CsRbNiO2 (Cmcm)

CsRbNiO2 was built from Cs2NiO2 (I4/mmm) by replacing 50% of the Cs by Rb in an ordered pattern.

Method
HSE06: hybrid DFT (our DFT code), gave the structure
r2SCAN: meta-GGA DFT (our DFT code), relaxed for itself
PBEsol+U: plane-wave DFT (VASP; U = 5.3 eV on Ni d), at the HSE06 geometry

Computing times, on virtual CPUs of a shared Intel Xeon server
Method | k-points | One run
HSE06 (our DFT code) | 3×3×3 | 93 s on 2 CPUs
r2SCAN (our DFT code) | 5×4×5 | 2.5 min on 2 CPUs
PBEsol+U (VASP) | 5×4×5 | not given
r2SCAN+rVV10 (our DFT code) | 5×4×5 | 67 s on 2 CPUs
r2SCAN50 (our DFT code) | 3×3×3 | 3 min on 2 CPUs
One run is the wall time to compute the 10-atom cell from scratch, at fixed geometry with those k-points, plus any analysis of its bands, orbitals and charges, which differs between methods. Semilocal runs correct the energies, forces and stresses of HSE06 (our DFT code) and r2SCAN50 (our DFT code) for a coarse k-mesh, and a single run's time leaves them out.

The HSE06 k-mesh is coarse, which can put its gap about 0.05 eV off. Bulk CsRbNiO2 was computed with parallel spins. At its relaxed geometry under PBEsol, the lower of two antiparallel starts ends within 15 meV per magnetic atom, so the true order is left open.

Structure
{"space_group": "Cmcm (No. 63)", "abc_angstrom": [6.143, 13.4, 6.109], "angles": [90, 90, 90], "sites": [["O", "4c", 0, 0.617, 0.25], ["O", "4c", 0, 0.1311, 0.75], ["Ni", "4c", 0, 0.7431, 0.25], ["Rb", "4c", 0, 0.4019, 0.25], ["Cs", "4c", 0, 0.0945, 0.25]]}

Properties
Property | HSE06 | r2SCAN | PBEsol+U
Band gap (eV) | 3.87 | 1.90 | 2.42
Formation energy (eV/atom) | −1.271 | −1.296 | n/a
Spin moment per atom (μB) | 0.40 | 0.40 | 0.40
Volume per atom (Å³) | 25.14 | 24.51 | n/a

r2SCAN50 typically makes a semiconductor's gap 2.2 eV too wide. The hybrid r2SCAN50 in our DFT code disagrees on the band gap, giving 7.47 eV. Local-orbital LDA in the program CP2K disagrees on the volume per atom, giving 22.51 Å³. PBEsol+DMFT in the program w2dynamics has no result, as its self-consistent loop didn't settle.

Stability
At 0 K, HSE06 finds no imaginary vibration at the zone centre. Its HSE06 energy of mixing from Cs2NiO2 and Rb2NiO2 in the I4/mmm structure is +7 meV/atom.